LuAgOS (Cmme)

LuAgOS was derived from LaAuOS (Cmme) by replacing La by Lu, then replacing Au by Ag.

We optimised the atoms and lattice with plane-wave r2SCAN in our DFT code, keeping the symmetry. For comparison we relaxed it with the hybrid HSE06 (our DFT code), PBEsol (our DFT code) and the machine-learned potential SevenNet-0.

Computing times, on virtual CPUs of a shared AMD EPYC server
Method | k-points | One run
r2SCAN (our DFT code) | 10×10×4 | 96 s on 1 CPU
PBEsol (our DFT code) | 10×10×4 | 71 s on 1 CPU
TASK (VASP) | 10×10×4 | not given
r2SCAN+D3(BJ) (our DFT code) | 10×10×4 | 95 s on 2 CPUs
HSE06 (our DFT code) | 10×10×4 | 82 s on 8 CPUs
SevenNet-0 | n/a | under 1 s on 1 CPU
One run is the wall time to compute the 8-atom cell from scratch, at fixed geometry with those k-points, plus any analysis of its bands, orbitals and charges, which differs between methods.

A machine-learned potential finds that this structure, once disturbed, distorts and gains at least 21 meV per atom. The formation energy's elemental references include the S8 molecule.

The crystal is orthorhombic (Cmme). Its primitive cell in extended XYZ format, in Å:
8
Lattice="2.7154 -2.7097 0 2.7154 2.7097 0 0 0 9.2785" pbc="T T T"
O 4.073 0 4.639
O 1.358 0 4.639
S 2.715 1.355 7.244
S 2.715 -1.355 2.034
Lu 2.715 1.355 3.562
Lu 2.715 -1.355 5.716
Ag 1.358 -1.355 0
Ag 1.358 1.355 0

Lu has 4 O at 2.20 Å.

Property | r2SCAN | HSE06 | PBEsol | SevenNet-0
Band gap (eV) | 1.74 | 2.21 | 1.14 | n/a
Formation energy (eV/atom) | −2.121 | −2.010 | −1.932 | −1.954
Volume per atom (Å³) | 17.07 | 17.27 | 16.57 | 17.17
Bulk modulus (GPa) | n/a | n/a | 93 | 93
Harmonic-mean electron mass (m_e) | 0.911 | 0.751 | 0.712 | n/a
Shear modulus (GPa) | n/a | n/a | 33 | 23
Debye temperature from elasticity (K) | n/a | n/a | 261 | 223
Highest TO phonon at Γ (cm⁻¹) | 547 | 539 | 539 | 530

In r2SCAN the valence edge is mainly S p and Ag d.

At 0 K, r2SCAN finds a vibration that is very soft or unstable.